Relaxed structures: H2MnOCl2

In H2MnOCl2, one O atom in 8 was replaced by N or As. All runs used one cell of 48 atoms, in which the atoms and the lattice relaxed.

H2MnOCl2 (Pnma), spin-polarized, relaxed in r2SCAN:
{"group": "Pnma", "cell": {"a": 9.013, "b": 3.688, "c": 11.507}, "sites": [["Cl", "4c", 0.0371, 0.75, 0.1252], ["Cl", "4c", 0.1906, 0.25, 0.406], ["H", "4c", 0.0525, 0.75, 0.6434], ["H", "4c", 0.1849, 0.75, 0.7334], ["Mn", "4c", 0.1826, 0.25, 0.0161], ["O", "4c", 0.1598, 0.75, 0.6513]]}

H2MnOCl2 (Pnma), spin-polarized, relaxed in PBEsol:
{"group": "Pnma", "cell": {"a": 8.855, "b": 3.655, "c": 11.381}, "sites": [["Cl", "4c", 0.0399, 0.25, 0.1235], ["Cl", "4c", 0.1939, 0.75, 0.3984], ["H", "4c", 0.0454, 0.25, 0.6394], ["H", "4c", 0.1845, 0.25, 0.7306], ["Mn", "4c", 0.1833, 0.75, 0.0134], ["O", "4c", 0.1566, 0.25, 0.6466]]}

H2MnOCl2 (Pnma), spin-polarized, relaxed in r2SCAN+rVV10:
{"group": "Pnma", "cell": {"a": 8.933, "b": 3.648, "c": 11.33}, "sites": [["Cl", "4c", 0.034, 0.25, 0.1285], ["Cl", "4c", 0.1858, 0.75, 0.4088], ["H", "4c", 0.0526, 0.25, 0.6485], ["H", "4c", 0.1869, 0.25, 0.7398], ["Mn", "4c", 0.1829, 0.75, 0.0189], ["O", "4c", 0.1609, 0.25, 0.6564]]}

N substituting for O in H2MnOCl2 (Pnma), 1 in 8, spin-polarized, relaxed in r2SCAN:
48
Lattice="0.2316 -7.3308 -0.0358 8.9951 -0.2782 -0.0847 -0.2242 3.7239 11.5735" pbc="T T T"
Mn 7.457 -4.88 0.07
Mn 7.34 -1.221 0.096
Cl 2.903 -4.464 1.06
Cl 2.802 -0.798 1.069
Cl 8.831 -6.681 1.327
Cl 8.717 -3.012 1.345
H 5.123 -4.715 1.543
O 6.043 -5.01 1.647
H 5.004 -1.028 1.587
O 5.94 -1.263 1.698
H 6.312 -4.825 2.563
H 6.198 -1.025 2.602
H 1.818 -4.66 3.063
H 1.752 -0.974 3.06
O 1.575 -4.863 3.983
O 1.486 -1.111 3.986
H 0.637 -4.638 4.099
H 0.576 -0.794 4.084
Cl 4.228 -2.879 4.289
Cl 4.239 0.786 4.348
Cl 7.385 -4.627 4.531
Cl 7.31 -0.891 4.661
Mn 2.988 -4.775 5.557
Mn 2.889 -1.11 5.572
Mn 6.254 -2.856 5.843
Mn 6.113 0.822 5.963
Cl 1.816 -2.981 6.834
Cl 1.737 0.667 6.829
Cl 5.006 -4.728 7.129
Cl 4.934 -1.018 7.149
H 8.171 0.255 7.165
N 7.43 0.946 7.284
H 8.53 -3.193 7.358
O 7.65 -2.791 7.434
H 7.043 0.788 8.218
H 7.342 -2.938 8.345
H 2.776 -2.736 8.879
H 2.641 0.939 8.884
O 3.027 -2.507 9.791
O 2.889 1.164 9.798
H 3.955 -2.766 9.915
H 3.82 0.912 9.923
Cl 0.225 -0.805 10.111
Cl 0.105 2.863 10.125
Cl 6.163 -3.024 10.351
Cl 5.968 0.645 10.48
Mn 1.583 -2.601 11.349
Mn 1.466 1.062 11.365

N substituting for O in H2MnOCl2 (Pnma), 1 in 8, spin-polarized, relaxed in PBEsol:
48
Lattice="0.2345 -7.2632 -0.0257 8.8392 -0.2841 -0.0687 -0.2049 3.675 11.4383" pbc="T T T"
Mn 7.321 -4.842 0.057
Mn 7.203 -1.219 0.08
Cl 2.826 -4.429 1.15
Cl 2.72 -0.796 1.158
Cl 8.653 -6.627 1.318
Cl 8.538 -2.993 1.335
H 4.967 -4.681 1.497
H 4.849 -1.028 1.54
O 5.904 -4.979 1.593
O 5.801 -1.276 1.641
H 6.191 -4.794 2.521
H 6.079 -1.05 2.559
H 1.786 -4.642 3.074
H 1.706 -0.984 3.071
O 1.523 -4.844 4.006
O 1.431 -1.13 4.012
H 0.57 -4.611 4.115
H 0.5 -0.822 4.112
Cl 4.138 -2.874 4.272
Cl 4.151 0.76 4.321
Cl 7.24 -4.606 4.417
Cl 7.161 -0.897 4.527
Mn 2.933 -4.746 5.543
Mn 2.839 -1.12 5.553
Mn 6.17 -2.841 5.755
Mn 6.006 0.805 5.858
Cl 1.753 0.645 6.847
Cl 1.823 -2.968 6.86
Cl 4.96 -4.698 7.036
Cl 4.883 -1.013 7.044
H 8.141 0.33 6.967
N 7.32 0.936 7.113
H 8.47 -3.124 7.238
O 7.56 -2.749 7.311
H 6.993 0.805 8.084
H 7.244 -2.904 8.235
H 2.766 -2.727 8.824
H 2.637 0.912 8.826
O 3.031 -2.503 9.75
O 2.893 1.136 9.755
H 3.98 -2.758 9.864
H 3.842 0.883 9.881
Cl 0.268 -0.817 10.019
Cl 0.146 2.817 10.029
Cl 6.107 -3.019 10.165
Cl 5.918 0.617 10.281
Mn 1.583 -2.597 11.264
Mn 1.462 1.033 11.274

N substituting for O in H2MnOCl2 (Pnma), 1 in 8, spin-polarized, relaxed in r2SCAN+rVV10:
48
Lattice="0.2764 -7.2528 -0.0436 8.9031 -0.3332 -0.0884 -0.2518 3.6979 11.4062" pbc="T T T"
Mn 7.404 -4.892 0.068
Mn 7.261 -1.273 0.103
Cl 2.929 -4.388 1.032
Cl 2.809 -0.757 1.043
Cl 8.793 -6.665 1.32
Cl 8.655 -3.035 1.345
H 5.087 -4.709 1.53
O 5.999 -5.031 1.638
H 4.951 -1.055 1.592
O 5.88 -1.319 1.705
H 6.278 -4.828 2.549
H 6.152 -1.064 2.602
H 1.829 -4.636 2.972
H 1.742 -0.983 2.975
O 1.579 -4.864 3.886
O 1.468 -1.146 3.896
H 0.647 -4.616 4.01
H 0.565 -0.804 4.002
Cl 4.215 -2.888 4.187
Cl 4.202 0.738 4.259
Cl 7.372 -4.594 4.457
Cl 7.277 -0.893 4.593
Mn 2.983 -4.776 5.453
Mn 2.862 -1.147 5.475
Mn 6.214 -2.845 5.764
Mn 6.057 0.797 5.893
Cl 1.782 -3.009 6.723
Cl 1.676 0.601 6.727
Cl 4.973 -4.71 7.048
Cl 4.884 -1.041 7.073
H 8.098 0.23 7.112
N 7.365 0.933 7.219
H 8.463 -3.228 7.271
O 7.599 -2.788 7.347
H 6.966 0.787 8.15
H 7.277 -2.939 8.253
H 2.75 -2.689 8.699
H 2.587 0.951 8.71
O 3.01 -2.428 9.601
O 2.847 1.207 9.614
H 3.931 -2.715 9.734
H 3.771 0.927 9.745
Cl 0.204 -0.766 9.923
Cl 0.059 2.858 9.941
Cl 6.077 -3.049 10.188
Cl 5.858 0.581 10.322
Mn 1.579 -2.536 11.154
Mn 1.439 1.089 11.179
